Crystal record: RuMoCuAl5 (P4/mmm)

RuMoCuAl5 was derived from WMoCuAl5 (P4/mmm; itself made from W2CuAl5 by substitution) by replacing W by Ru.

PBE: plane-wave DFT (VASP), gave the structure
MACE-MPA-0: machine-learned potential, relaxed for itself

Computing times, on virtual CPUs of a shared server
Method | k-points | One run
PBE (VASP) | 10×10×5 | 3.1 min on 1 CPU
r2SCAN (VASP) | 10×10×5 | 3.5 min on 4 CPUs
MACE-MPA-0 | n/a | under 1 s on 1 CPU
One run is the wall time to compute the 8-atom cell from scratch, at fixed geometry with those k-points, plus any analysis of its bands, orbitals and charges, which differs between methods.

Property | Method and value
Formation energy (eV/atom) | PBE gives −0.373, MACE-MPA-0 gives −0.378
Volume per atom (Å³) | PBE gives 14.40, MACE-MPA-0 gives 14.09
Bulk modulus (GPa) | MACE-MPA-0 gives 148

It has no band gap in PBE.

At 0 K, MACE-MPA-0 finds no imaginary vibration in a supercell of 32 atoms.

The crystal is tetragonal (P4/mmm). Its primitive cell in extended XYZ format, in Å:
8
Lattice="3.8143 0 0 0 3.8143 0 0 0 7.9199" pbc="T T T"
Al 0 1.907 2.161
Al 1.907 0 5.759
Al 1.907 0 2.161
Al 0 1.907 5.759
Al 1.907 1.907 0
Cu 0 0 3.96
Mo 0 0 0
Ru 1.907 1.907 3.96